Monoclinic HfWN2O2 from first principles

This crystal was built from ZrWN2O2 (C2/m; itself made from TaNO by substitution) by replacing Zr by Hf.

We optimised the atoms and lattice with plane-wave PBEsol in VASP, keeping the symmetry. We then ran the hybrid HSE06@PBE (GPAW) on the result. For comparison we relaxed it with the machine-learned potential MACE-MPA-0+D3(BJ).

Computing times, on virtual CPUs of a shared server
Method | k-points | One run
PBEsol (VASP) | 6×6×4 | not given
HSE06@PBE (GPAW) | 4×4×2 | 10 min on 4 CPUs
MACE-MPA-0+D3(BJ) | n/a | under 1 s on 1 CPU
One run is the wall time to compute the 12-atom cell from scratch, at fixed geometry with those k-points, plus any analysis of its bands, orbitals and charges, which differs between methods.

Spin-orbit coupling is left out of the properties listed below, though the crystal holds W. In PBEsol, the valence edge lies off the points of symmetry and was only roughly located, which at times puts the hole mass 10% or more off.

The crystal is monoclinic, C2/m (No. 12), with a = 13.046 Å, b = 3.901 Å, c = 6.734 Å, β = 107.1°. Its sites are N 4i (0.7478, 0, 0.146), 4i (0.4510, 0, 0.140); O 4i (0.3585, 0, 0.514), 4i (0.1215, 0, 0.197); Hf 4i (0.3035, 0, 0.196); W 4i (0.5992, 0, 0.202). Hf has 4 N at 2.06 to 2.20 and 2 O at 2.05 to 2.38 Å; W has 3 N at 1.85 to 2.20 and 3 O at 1.83 to 1.97 Å.

Property | Method and value
Band gap (eV) | PBEsol gives 1.11, HSE06@PBE gives 2.38
Formation energy (eV/atom) | PBEsol gives −1.802
Volume per atom (Å³) | PBEsol gives 13.65, MACE-MPA-0+D3(BJ) gives 14.21
Harmonic-mean electron mass (m_e) | PBEsol gives 0.657
Harmonic-mean hole mass (m_e) | PBEsol gives 1.71

In PBEsol the gap is indirect; the valence edge is mainly N p; the conduction edge is mainly W d.

At 0 K, MACE-MPA-0+D3(BJ) finds it unstable, with imaginary vibration at the zone centre (down to 49i cm⁻¹).